Relaxed structures: SiGe5N8

One point defect at a time was put into SiGe5N8: N vacancy (site 1 of 8); N vacancy (site 3 of 8); N vacancy (site 8 of 8). The perfect cell has 28 atoms. Its lattice was held, and the atoms relaxed.

A neutral N vacancy (site 1 of 8) in SiGe5N8 (Pm), 28-atom cell, spin-polarized, relaxed in PBEsol (VASP):
27
Lattice="0 0 6.1047 7.968 -0.0038 0 3.9807 6.9201 0" pbc="T T T"
Ge 5.416 1.247 0.749
N 6.905 2.389 0.728
Ge 2.259 1.571 0.777
N 3.936 2.323 0.768
Ge 4.198 4.144 0.784
N 10.448 4.803 0.787
N 6.636 6.669 0.801
N 5.711 0.329 2.289
N 1.283 2.083 2.289
Si 7.631 2.728 2.289
N 5.072 4.691 2.289
Ge 9.536 5.392 2.289
Ge 6.801 5.5 2.289
Ge 5.416 1.247 3.83
Ge 2.259 1.571 3.801
N 3.936 2.323 3.81
Ge 4.198 4.144 3.794
N 10.448 4.803 3.792
N 6.636 6.669 3.778
N 6.905 2.389 3.85
N 5.482 0.219 5.342
N 1.317 1.992 5.342
Si 7.743 2.816 5.342
N 7.963 4.538 5.342
N 5.018 4.683 5.342
Ge 9.637 5.306 5.342
Ge 6.539 5.715 5.342

A neutral N vacancy (site 3 of 8) in SiGe5N8 (Pm), 28-atom cell, spin-polarized, relaxed in PBEsol (VASP):
27
Lattice="0 0 6.1047 7.968 -0.0038 0 3.9807 6.9201 0" pbc="T T T"
Ge 5.449 1.186 0.763
Ge 2.275 1.662 0.765
N 3.999 2.318 0.757
N 6.921 2.344 0.763
Ge 4.315 4.147 0.824
N 10.514 4.761 0.789
N 6.524 6.74 0.783
N 5.498 0.175 2.289
N 1.339 2.108 2.289
Si 7.71 2.801 2.289
N 7.88 4.527 2.289
Ge 9.587 5.253 2.289
Ge 6.409 5.66 2.289
Ge 5.449 1.186 3.816
Ge 2.275 1.662 3.814
N 3.999 2.318 3.822
N 6.921 2.344 3.815
Ge 4.315 4.147 3.754
N 10.514 4.761 3.79
N 6.524 6.74 3.795
N 5.473 0.171 5.342
N 1.34 2.112 5.342
Si 7.713 2.833 5.342
N 7.968 4.553 5.342
N 5.066 4.678 5.342
Ge 9.671 5.253 5.342
Ge 6.556 5.736 5.342

A neutral N vacancy (site 8 of 8) in SiGe5N8 (Pm), 28-atom cell, spin-polarized, relaxed in PBEsol (VASP):
27
Lattice="0 0 6.1047 7.968 -0.0038 0 3.9807 6.9201 0" pbc="T T T"
N 3.981 2.294 0.744
Ge 5.448 1.153 0.831
Ge 2.259 1.649 0.763
N 6.918 2.362 0.775
Ge 4.245 4.102 0.758
N 10.495 4.758 0.77
N 6.569 6.746 0.769
N 1.326 2.086 2.289
Si 7.716 2.839 2.289
N 7.947 4.568 2.289
N 5.053 4.666 2.289
Ge 9.627 5.344 2.289
Ge 6.537 5.728 2.289
Ge 5.448 1.153 3.747
Ge 2.259 1.649 3.816
N 3.981 2.294 3.834
N 6.918 2.362 3.804
Ge 4.245 4.102 3.82
N 10.495 4.758 3.809
N 6.569 6.746 3.81
N 5.498 0.188 5.342
N 1.321 2.077 5.342
Si 7.701 2.811 5.342
N 7.956 4.533 5.342
N 5.077 4.67 5.342
Ge 9.637 5.275 5.342
Ge 6.574 5.732 5.342
